Relaxed structures: Ge2SSe

Sheets with different numbers of (001) layers were taken from layered Ge2SSe, stacked as in the bulk. Indices refer to the conventional cell of the ordered crystal (Pmc21). Each sheet stands free in vacuum, and its atoms and in-plane lattice relaxed.

A sheet of Ge2SSe (Pmc21), 1 layer, relaxed in rev-vdW-DF2 (Quantum ESPRESSO):
4
Lattice="3.8411 0 0 0 4.2488 0 0 0 15.7302" pbc="T T F"
Ge 0 0.665 6.624
Se 1.921 3.129 6.595
S 0 1.022 8.998
Ge 1.921 2.661 9.098

A sheet of Ge2SSe (Pmc21), 3 layers, relaxed in rev-vdW-DF2 (Quantum ESPRESSO):
12
Lattice="3.7915 0 0 0 4.3449 0 0 0 26.5047" pbc="T T F"
Ge 0 0.668 6.607
Se 1.896 3.241 6.673
S 0 1.063 8.983
Ge 1.896 2.678 9.195
Ge 0 3.673 11.878
Se 1.896 1.073 12.084
S 0 3.246 14.289
Ge 1.896 1.659 14.598
Ge 0 0.672 17.263
Se 1.896 3.259 17.433
S 0 1.096 19.664
Ge 1.896 2.699 19.925
